Crystal record: Na2LaBiS4 (P2/m)

Na2LaBiS4 was built from Na2LaBiTe4 (P2/m) by replacing Te by S.

The geometry is from r2SCAN (our DFT code, 500 eV cutoff) under symmetry constraints. Single-point runs followed with the hybrid HSE06 (our DFT code). Values from PBEsol (our DFT code) and the machine-learned potential PET-OMat-S follow a separate relaxation.

Computing times, on virtual CPUs of a shared AMD EPYC server
Method | k-points | One run
r2SCAN (our DFT code) | 3×5×3 | 32 s on 1 CPU
PBEsol (our DFT code) | 3×5×3 | 18 s on 1 CPU
MS2 (VASP) | 3×5×3 | not given
OFR2 (VASP) | 3×5×3 | not given
DD-r2SCANH (VASP) | 2×3×2 | not given
HSE06 (our DFT code) | 2×4×2 | 58 s on 1 CPU
PET-OMat-S | n/a | under 1 s on 1 CPU
One run is the wall time to compute the 8-atom cell from scratch, at fixed geometry with those k-points, plus any analysis of its bands, orbitals and charges, which differs between methods. One run of DD-r2SCANH (VASP) leaves out the run for its permittivity. Semilocal runs correct the energies, forces and stresses of HSE06 (our DFT code) for a coarse k-mesh, and a single run's time leaves them out.

Spin-orbit coupling is left out of the properties listed below, though the crystal holds Bi. The formation energy's elemental references include the S8 molecule. The HSE06 k-mesh is coarse, which can put its gap about 0.05 eV off.

Monoclinic, P2/m (No. 10), with a = 7.093 Å, b = 4.139 Å, c = 7.154 Å, β = 109.7°
Na 1a (0, 0, 0), 1f (0, 1/2, 1/2)
S 2m (0.738, 0, 0.251), 2n (0.262, 1/2, 0.258)
La 1e (1/2, 1/2, 0)
Bi 1g (1/2, 0, 1/2)

Na has 6 S at 2.93 to 2.99 Å; La has 6 S at 2.88 to 2.89 Å; Bi has 6 S at 2.84 to 2.86 Å.

Property | r2SCAN | HSE06 | PBEsol | PET-OMat-S
Band gap (eV) | 2.21 | 2.54 | 1.83 | n/a
Formation energy (eV/atom) | −1.523 | n/a | −1.327 | −1.311
Volume per atom (Å³) | 24.72 | n/a | 24.13 | 25.13
Mean static permittivity | n/a | n/a | 27.8 | n/a
Bulk modulus (GPa) | n/a | n/a | 42 | 39
Harmonic-mean hole mass (m_e) | 0.58 | 0.54 | 0.55 | n/a

In r2SCAN the gap is indirect; the valence edge is mainly S p; the conduction edge is mainly Bi p. Local-orbital optB88-vdW in the program CP2K has no result, as it failed a test of convergence.

At 0 K, r2SCAN finds no imaginary vibration at the zone centre.